Relaxed structures: HfZr2TiSi8

One point defect at a time was put into HfZr2TiSi8: Si vacancy (site 7 of 8); Zr vacancy (site 2 of 2). The perfect cell has 36 atoms. Its lattice was held, and the atoms relaxed.

HfZr2TiSi8 (Cm), relaxed in r2SCAN:
{"group": "Cm", "cell": {"a": 14.477, "b": 3.641, "c": 7.279, "beta": 90.01}, "sites": [["Hf", "2a", 0.3939, 0.5, 0.3764], ["Si", "2a", 0.0572, 0.5, 0.3825], ["Si", "2a", 0.0573, 0.5, 0.8673], ["Si", "2a", 0.2446, 0.5, 0.6243], ["Si", "2a", 0.2469, 0, 0.8704], ["Si", "2a", 0.2479, 0, 0.379], ["Si", "2a", 0.2495, 0.5, 0.1261], ["Si", "2a", 0.4492, 0, 0.624], ["Si", "2a", 0.4498, 0, 0.1263], ["Ti", "2a", 0.1055, 0, 0.6247], ["Zr", "2a", 0.1039, 0, 0.1253], ["Zr", "2a", 0.3941, 0.5, 0.8736]]}

HfZr2TiSi8 (Cm), relaxed in PBEsol:
{"group": "Cm", "cell": {"a": 14.217, "b": 3.63, "c": 7.262, "beta": 90.01}, "sites": [["Hf", "2a", 0.395, 0.5, 0.3767], ["Si", "2a", 0.0595, 0.5, 0.3828], ["Si", "2a", 0.0597, 0.5, 0.867], ["Si", "2a", 0.2446, 0.5, 0.6244], ["Si", "2a", 0.2469, 0, 0.8705], ["Si", "2a", 0.2477, 0, 0.3791], ["Si", "2a", 0.2496, 0.5, 0.1259], ["Si", "2a", 0.4471, 0, 0.6242], ["Si", "2a", 0.4475, 0, 0.1261], ["Ti", "2a", 0.1044, 0, 0.6246], ["Zr", "2a", 0.1028, 0, 0.1253], ["Zr", "2a", 0.3951, 0.5, 0.8734]]}

A neutral Si vacancy (site 7 of 8) in HfZr2TiSi8 (Cm), 36-atom cell, relaxed in r2SCAN:
35
Lattice="0.0009 -3.6414 -7.2791 -7.2384 5.4621 0.0009 7.2384 5.4621 -0.0009" pbc="T T T"
Si -0.787 -1.783 -6.359
Zr 1.516 0.001 -6.366
Si -0.787 1.783 -6.354
Zr -5.727 1.858 -6.375
Si -3.617 3.611 -6.37
Zr 1.511 3.604 -6.362
Si -0.673 5.462 -6.36
Si 3.622 1.851 -6.35
Hf -1.54 -0.008 -4.487
Si -3.66 1.814 -4.529
Si 0.792 1.813 -4.5
Si 3.583 3.646 -4.512
Si -6.439 3.651 -4.512
Hf -1.519 3.656 -4.535
Si -3.646 5.466 -4.524
Si 0.912 5.46 -4.5
Hf -1.505 7.272 -4.539
Ti 1.514 0.012 -2.751
Si -3.71 3.621 -2.758
Si -0.705 5.46 -2.751
Si -0.764 1.826 -2.732
Si 3.548 1.824 -2.738
Ti 1.517 3.632 -2.715
Si 6.533 3.639 -2.719
Si 3.532 5.479 -2.714
Ti 1.509 7.281 -2.735
Si 0.796 1.833 -0.959
Zr -1.554 3.65 -0.957
Si -3.68 5.469 -0.966
Si 0.915 9.104 -0.963
Si 3.579 3.637 -0.939
Si 0.801 5.45 -0.947
Zr 5.721 5.45 -0.922
Zr -1.505 7.291 -0.917
Si 3.557 7.279 -0.946

A neutral Si vacancy (site 7 of 8) in HfZr2TiSi8 (Cm), 36-atom cell, relaxed in PBEsol:
35
Lattice="0.0006 -3.6302 -7.2615 -7.1086 5.4454 0.0006 7.1086 5.4454 -0.0006" pbc="T T T"
Zr 1.473 0 -6.351
Zr -5.642 1.845 -6.359
Si -3.552 3.602 -6.355
Si -0.8 -1.783 -6.345
Si -0.801 1.783 -6.34
Si 3.558 1.843 -6.336
Zr 1.466 3.6 -6.347
Si -0.696 5.445 -6.346
Hf -1.499 -0.007 -4.486
Si -3.595 1.796 -4.531
Si 0.81 1.81 -4.485
Si -6.288 3.637 -4.497
Hf -1.478 3.645 -4.524
Si 3.514 3.647 -4.509
Si -3.585 5.448 -4.513
Si 0.926 5.443 -4.486
Hf -1.466 7.25 -4.527
Si -3.64 3.608 -2.751
Ti 1.471 0.011 -2.744
Si -0.782 1.819 -2.725
Si 3.484 1.818 -2.73
Ti 1.474 3.622 -2.709
Si 6.386 3.628 -2.714
Si -0.723 5.444 -2.741
Si 3.471 5.464 -2.705
Ti 1.466 7.259 -2.728
Si 0.815 1.825 -0.961
Si -3.613 5.439 -0.954
Si 0.93 9.077 -0.964
Zr -1.51 3.638 -0.947
Si 3.513 3.626 -0.935
Si 0.823 5.435 -0.949
Zr 5.632 5.433 -0.92
Zr -1.466 7.268 -0.917
Si 3.496 7.271 -0.929

A neutral Zr vacancy (site 2 of 2) in HfZr2TiSi8 (Cm), 36-atom cell, relaxed in r2SCAN:
35
Lattice="0.0009 -3.6414 -7.2791 -7.2384 5.4621 0.0009 7.2384 5.4621 -0.0009" pbc="T T T"
Si -0.771 -1.82 -6.361
Si -3.717 -0.051 -6.371
Zr 1.483 0.007 -6.366
Zr -5.755 1.814 -6.366
Si -0.634 1.871 -6.352
Si 3.521 1.872 -6.352
Si -3.626 3.642 -6.361
Si -0.634 5.412 -6.362
Hf -1.569 -0.019 -4.562
Si 0.952 1.975 -4.567
Si 0.941 5.298 -4.58
Si -3.656 1.823 -4.533
Si -6.453 3.649 -4.498
Hf -1.516 3.65 -4.525
Si 3.477 3.643 -4.548
Si -3.658 5.458 -4.523
Hf -1.561 7.294 -4.534
Si -0.688 1.803 -2.784
Si -3.7 3.636 -2.757
Ti 1.495 7.275 -2.773
Ti 1.482 0.001 -2.734
Si 3.539 1.826 -2.713
Ti 1.495 3.649 -2.693
Si 6.544 3.657 -2.694
Si -0.607 5.465 -2.741
Si 3.539 5.463 -2.735
Si 0.786 1.813 -0.962
Zr -1.557 3.634 -0.924
Si 3.566 3.638 -0.93
Si -3.676 5.465 -0.942
Zr 5.673 5.478 -0.894
Si 0.93 5.619 -0.885
Zr -1.515 7.275 -0.932
Si 3.458 7.282 -0.909
Si 0.94 8.957 -0.898

A neutral Zr vacancy (site 2 of 2) in HfZr2TiSi8 (Cm), 36-atom cell, relaxed in PBEsol:
35
Lattice="0.0006 -3.6302 -7.2615 -7.1086 5.4454 0.0006 7.1086 5.4454 -0.0006" pbc="T T T"
Si -3.655 -0.051 -6.357
Zr 1.439 0.005 -6.353
Si -0.788 -1.815 -6.347
Zr -5.669 1.81 -6.348
Si -0.664 1.863 -6.339
Si 3.453 1.867 -6.339
Si -3.559 3.63 -6.347
Si -0.664 5.397 -6.348
Si 0.965 1.972 -4.564
Si 0.96 5.274 -4.582
Hf -1.527 -0.018 -4.549
Si -3.593 1.818 -4.523
Si -6.302 3.638 -4.485
Hf -1.478 3.639 -4.512
Si 3.408 3.631 -4.536
Si -3.6 5.442 -4.511
Hf -1.52 7.27 -4.523
Si -0.703 1.8 -2.773
Ti 1.455 7.251 -2.77
Ti 1.438 0.001 -2.728
Si 3.477 1.819 -2.705
Si -3.632 3.626 -2.75
Ti 1.455 3.64 -2.683
Si 6.4 3.643 -2.688
Si -0.615 5.448 -2.732
Si 3.479 5.446 -2.727
Si 0.809 1.806 -0.962
Zr -1.517 3.624 -0.922
Si 3.503 3.627 -0.926
Si -3.614 5.448 -0.94
Zr 5.585 5.46 -0.894
Si 0.951 5.611 -0.87
Zr -1.477 7.252 -0.932
Si 3.393 7.26 -0.908
Si 0.957 8.924 -0.886
